Relaxed structures: IrRh4Al5

One point defect at a time was put into IrRh4Al5: Al vacancy (site 3 of 3); Al-on-Ir antisite; H interstitial. The perfect cell has 40 atoms. Its lattice was held, and the atoms relaxed.

A neutral Al vacancy (site 3 of 3) in IrRh4Al5 (P4/mmm), 40-atom cell, relaxed in r2SCAN:
{"group": "I4mm", "cell": {"a": 5.959, "c": 29.826}, "sites": [["Al", "2a", 0, 0, 0.0991], ["Al", "2a", 0, 0, 0.2002], ["Al", "2a", 0, 0, 0.3031], ["Al", "2a", 0, 0, 0.4975], ["Al", "2a", 0, 0, 0.599], ["Al", "2a", 0, 0, 0.7001], ["Al", "2a", 0, 0, 0.8036], ["Al", "2a", 0, 0, 0.9002], ["Al", "2a", 0, 0, 0.9969], ["Al", "4b", 0, 0.5, 0.0991], ["Al", "4b", 0, 0.5, 0.2], ["Al", "4b", 0, 0.5, 0.3022], ["Al", "4b", 0, 0.5, 0.4002], ["Al", "4b", 0, 0.5, 0.4984], ["Ir", "8c", 0.2498, 0.2498, 0.7504], ["Rh", "8c", 0.249, 0.249, 0.4496], ["Rh", "8c", 0.2491, 0.2491, 0.3509], ["Rh", "8c", 0.2498, 0.2498, 0.0495], ["Rh", "8c", 0.25, 0.25, 0.6496]]}

A neutral Al vacancy (site 3 of 3) in IrRh4Al5 (P4/mmm), 40-atom cell, relaxed in PBEsol:
{"group": "I4mm", "cell": {"a": 5.948, "c": 29.769}, "sites": [["Al", "2a", 0, 0, 0.099], ["Al", "2a", 0, 0, 0.2001], ["Al", "2a", 0, 0, 0.3033], ["Al", "2a", 0, 0, 0.4974], ["Al", "2a", 0, 0, 0.5989], ["Al", "2a", 0, 0, 0.7], ["Al", "2a", 0, 0, 0.8037], ["Al", "2a", 0, 0, 0.9003], ["Al", "2a", 0, 0, 0.9969], ["Al", "4b", 0, 0.5, 0.0991], ["Al", "4b", 0, 0.5, 0.1999], ["Al", "4b", 0, 0.5, 0.3023], ["Al", "4b", 0, 0.5, 0.4003], ["Al", "4b", 0, 0.5, 0.4984], ["Ir", "8c", 0.2498, 0.2498, 0.7505], ["Rh", "8c", 0.2488, 0.2488, 0.4495], ["Rh", "8c", 0.2489, 0.2489, 0.351], ["Rh", "8c", 0.2498, 0.2498, 0.0495], ["Rh", "8c", 0.25, 0.25, 0.6496]]}

A neutral Al-on-Ir antisite in IrRh4Al5 (P4/mmm), 40-atom cell, relaxed in r2SCAN:
{"group": "I4/mmm", "cell": {"a": 5.959, "c": 29.826}, "sites": [["Al", "2a", 0, 0, 0], ["Al", "8f", 0.25, 0.25, 0.25], ["Al", "16m", 0.2452, 0.2452, 0.448], ["Al", "16m", 0.2481, 0.2481, 0.1508], ["Ir", "2b", 0, 0, 0.5], ["Ir", "4c", 0, 0.5, 0], ["Rh", "4e", 0, 0, 0.099], ["Rh", "4e", 0, 0, 0.2006], ["Rh", "4e", 0, 0, 0.3], ["Rh", "4e", 0, 0, 0.3984], ["Rh", "8g", 0, 0.5, 0.1009], ["Rh", "8g", 0, 0.5, 0.2003]]}

A neutral Al-on-Ir antisite in IrRh4Al5 (P4/mmm), 40-atom cell, relaxed in PBEsol:
{"group": "I4/mmm", "cell": {"a": 5.948, "c": 29.769}, "sites": [["Al", "2a", 0, 0, 0], ["Al", "8f", 0.25, 0.25, 0.25], ["Al", "16m", 0.2452, 0.2452, 0.4479], ["Al", "16m", 0.2481, 0.2481, 0.1508], ["Ir", "2b", 0, 0, 0.5], ["Ir", "4c", 0, 0.5, 0], ["Rh", "4e", 0, 0, 0.0991], ["Rh", "4e", 0, 0, 0.2007], ["Rh", "4e", 0, 0, 0.3], ["Rh", "4e", 0, 0, 0.3983], ["Rh", "8g", 0, 0.5, 0.1009], ["Rh", "8g", 0, 0.5, 0.2003]]}

A neutral H interstitial in IrRh4Al5 (P4/mmm), 40-atom cell, relaxed in r2SCAN:
41
Lattice="0 5.9586 0 -5.9586 0 0 2.9793 2.9793 14.913" pbc="T T T"
Al -4.539 1.49 1.422
Al -1.495 1.49 1.462
Al -4.516 4.469 1.454
Al -1.487 4.469 1.451
H -3.342 1.49 2.962
Rh -0.018 2.976 2.958
Rh -2.992 3.069 2.956
Rh -2.992 5.869 2.956
Rh -0.018 5.961 2.958
Al -4.54 1.49 4.508
Al -1.495 1.49 4.466
Al -4.515 4.469 4.474
Al -1.49 4.469 4.477
Rh -3.007 2.977 5.931
Rh -3.007 5.961 5.931
Rh -0.031 2.983 5.958
Rh -0.031 5.955 5.958
Al -1.525 1.49 7.432
Al 1.467 1.49 7.435
Al -1.526 4.469 7.435
Al 1.466 4.469 7.432
Rh -3.009 2.98 8.913
Rh -0.029 2.979 8.914
Rh -3.009 5.958 8.913
Rh -0.029 5.959 8.914
Al -1.519 4.469 10.393
Al 1.46 4.469 10.393
Al -1.519 7.448 10.393
Al 1.46 7.448 10.393
Rh -3.009 2.979 11.878
Rh -0.03 2.979 11.879
Rh -3.009 5.959 11.878
Rh -0.03 5.959 11.879
Al -1.512 4.469 13.347
Al 1.454 4.469 13.349
Al -1.513 7.448 13.349
Al 1.454 7.448 13.346
Ir -0.027 2.98 14.877
Ir 2.948 2.977 14.851
Ir -0.027 5.957 14.877
Ir 2.948 5.961 14.851

A neutral H interstitial in IrRh4Al5 (P4/mmm), 40-atom cell, relaxed in PBEsol:
41
Lattice="0 5.9482 0 -5.9482 0 0 2.9741 2.9741 14.8847" pbc="T T T"
Al -4.528 1.487 1.428
Al -1.482 4.461 1.447
Al -1.497 1.487 1.464
Al -4.512 4.461 1.45
H -3.292 1.487 2.954
Rh -0.019 2.97 2.953
Rh -2.987 3.075 2.95
Rh -2.987 5.848 2.95
Rh -0.019 5.952 2.953
Al -4.531 1.487 4.494
Al -1.497 1.487 4.455
Al -4.511 4.461 4.468
Al -1.485 4.461 4.471
Rh -3.003 2.971 5.919
Rh -0.033 2.976 5.947
Rh -0.033 5.946 5.947
Rh -3.003 5.951 5.919
Al -1.524 1.487 7.418
Al 1.464 1.487 7.42
Al -1.524 4.461 7.42
Al 1.462 4.461 7.417
Rh -3.005 2.975 8.895
Rh -0.031 2.974 8.896
Rh -3.005 5.947 8.895
Rh -0.031 5.948 8.896
Al -1.517 4.461 10.373
Al 1.456 4.461 10.373
Al -1.518 7.435 10.373
Al 1.457 7.435 10.373
Rh -3.004 2.974 11.855
Rh -0.03 2.974 11.856
Rh -3.004 5.948 11.855
Rh -0.03 5.949 11.856
Al -1.51 4.461 13.321
Al 1.45 4.461 13.322
Al -1.512 7.435 13.323
Al 1.451 7.435 13.32
Ir -0.028 2.975 14.85
Ir 2.942 2.973 14.823
Ir -0.028 5.947 14.85
Ir 2.942 5.949 14.823
